GdLaNi7 (R-3m)

The starting structure is that of La2Ni7 (R-3m), with the La on one of its sites replaced by Gd.

Method
VASP relaxed the atoms and the lattice in PBE+U, with PBE PAW potentials (Ni_pv, La, Gd), a 520 eV cutoff, Gaussian smearing of 0.1 eV, U = 6 eV on Gd f and 6×6×6 k-points along the computed cell's own vectors. The spins are collinear and spin–orbit coupling is left out, so no moment has an orbital part. An atom's moment is the part within a sphere round it, so the atoms' moments needn't add up to the cell's. In a test, a search of spin orders like the one below ended with antiparallel spins for three in four known antiferromagnets, and with parallel ones for seven in eight ferromagnets.

Computing times, on virtual CPUs of a shared server
Method | k-points | Work | Runs | Total CPU time
PBE+U (VASP) | 6×6×6 | 1 cell of 18 atoms, relaxed | 4 | 30 h
A total includes any relaxation, mostly from another method's geometry, and further runs for band edges, spin states, other properties or references, whose cells and meshes can differ.

The PBE+U formation energy is against the pure elements, each relaxed by the same method, and has no fitted corrections. In a test on known compounds, such values lay typically 0.05 eV per atom from measured enthalpies, and over 0.18 in one case of ten. It doesn't show whether the crystal is stable against other compounds.

Results
Net spin moment of the 18-atom cell: PBE+U gives 11.80 μB
Formation energy: PBE+U gives −0.331 eV/atom
Volume: PBE+U gives 14.65 Å³ per atom

In PBE+U the state given has antiparallel spins that don't cancel, and no gap or one of under 0.1 eV. Its spins started with sizes of 1.5 μB on Ni and 7 μB on Gd. The crystal was first relaxed from a start with the spin of Gd opposed to those of the 3d metals, and two other patterns of signs were then tried at that geometry. The first state is the one given. The nearest other had parallel spins, with a net moment of 16.12 μB for this cell, and lay 22 meV per atom of Gd above it. An order that wasn't tried may lie lower. The relaxation kept the symmetry of the atoms and their starting spins. Any distortions of under 0.02 Å were then averaged out.

Structure
The crystal is trigonal, R-3m (No. 166, hexagonal axes), with a = 5.015 Å, c = 36.332 Å. These and the sites are of the conventional cell, and the computed one has 18 atoms.

Element | Site | Position | Spin moment in PBE+U (μB)
Ni | 3b | 0, 0, 1/2 | −0.15
Ni | 6c | 0, 0, 0.2780 | −0.23
Ni | 6c | 0, 0, 0.3884 | −0.25
Ni | 9e | 0, 1/2, 0 | −0.32
Ni | 18h | 0.5003, 0.0006, 0.1101 | −0.20
La | 6c | 0, 0, 0.0515 | 0.05
Gd | 6c | 0, 0, 0.1476 | 6.95